Relaxed structures: SnMoO4F2

In SnMoO4F2 at 2 GPa, every Sn atom was replaced by Ti or Hf. Each began in the structure of SnMoO4F2, and the atoms and the lattice relaxed at 2 GPa within its symmetry.

TiMoO4F2 (Pmmm), at 2 GPa, relaxed in PBE (VASP):
{"group": "Pmmm", "cell": {"a": 3.76, "b": 3.998, "c": 7.599}, "sites": [["F", "1e", 0, 0.5, 0], ["F", "1g", 0, 0.5, 0.5], ["Mo", "1a", 0, 0, 0], ["O", "1b", 0.5, 0, 0], ["O", "1d", 0.5, 0, 0.5], ["O", "2q", 0, 0, 0.2393], ["Ti", "1c", 0, 0, 0.5]]}

HfMoO4F2 (Pmmm), at 2 GPa, relaxed in PBE (VASP) (doubtful):
{"group": "Pmmm", "cell": {"a": 3.882, "b": 4.097, "c": 7.845}, "sites": [["F", "1e", 0, 0.5, 0], ["F", "1g", 0, 0.5, 0.5], ["Hf", "1c", 0, 0, 0.5], ["Mo", "1a", 0, 0, 0], ["O", "1b", 0.5, 0, 0], ["O", "1d", 0.5, 0, 0.5], ["O", "2q", 0, 0, 0.231]]}
